Computed properties of SrAgAl5Ga (P4mm)

SrAgAl5Ga was built from SrAgAl6 (P4/mmm) by replacing 16.7% of the Al by Ga in an ordered pattern.

Method
The geometry is from r2SCAN (our DFT code, 500 eV cutoff) under symmetry constraints. Values from PBEsol (our DFT code), the machine-learned potential PET-OMAD-S and rMS-RPBEl (VASP) follow a separate relaxation.

Computing times, on virtual CPUs of a shared AMD EPYC server
Method | k-points | One run
r2SCAN (our DFT code) | 8×8×5 | 56 s on 1 CPU
r2SCAN (VASP) | 8×8×5 | not given
PBEsol (our DFT code) | 8×8×5 | 28 s on 1 CPU
r2SCAN+SOC (our DFT code) | 8×8×5 | 88 s on 1 CPU
rMS-RPBEl (VASP) | 8×8×5 | not given
HSE06 (our DFT code) | 7×7×4 | 49 s on 4 CPUs
HSE12s (our DFT code) | 7×7×4 | 59 s on 4 CPUs
PET-OMAD-S | n/a | under 1 s on 1 CPU
One run is the wall time to compute the 8-atom cell from scratch, at fixed geometry with those k-points, plus any analysis of its bands, orbitals and charges, which differs between methods.

rMS-RPBEl is a regularised meta-GGA “made simple”, meant for molecules on metals. The density of states is a broadened average over interpolated bands, and can be 20% or more from the value at the Fermi level itself.

Structure
Tetragonal, P4mm (No. 99), with a = 4.382 Å, c = 8.417 Å
Ga 1b (1/2, 1/2, 0.153)
Al 1b (1/2, 1/2, 0.852), 2c (0, 1/2, 0.326), 2c (0, 1/2, 0.672)
Sr 1a (0, 0, 0.003)
Ag 1a (0, 0, 0.498)

Stability
At 0 K, PBEsol finds no imaginary vibration at the zone centre. Its r2SCAN energy of mixing from SrAgAl6 and SrAgGa6 in the P4/mmm structure is −45 meV/atom.

Properties
Property | r2SCAN | PBEsol | PET-OMAD-S | rMS-RPBEl
Formation energy (eV/atom) | −0.243 | −0.225 | −0.207 | −0.216
Volume per atom (Å³) | 20.20 | 19.96 | 20.03 | 20.66
Bulk modulus (GPa) | n/a | 68 | 63 | n/a
Density of states within 0.4 eV of E_F (states/eV per atom) | 0.24 | 0.27 | n/a | 0.27
Shear modulus (GPa) | n/a | 32 | 31 | n/a
Debye temperature from elasticity (K) | n/a | 342 | 334 | n/a

It has no band gap in r2SCAN. It has none in HSE06 or HSE12s either.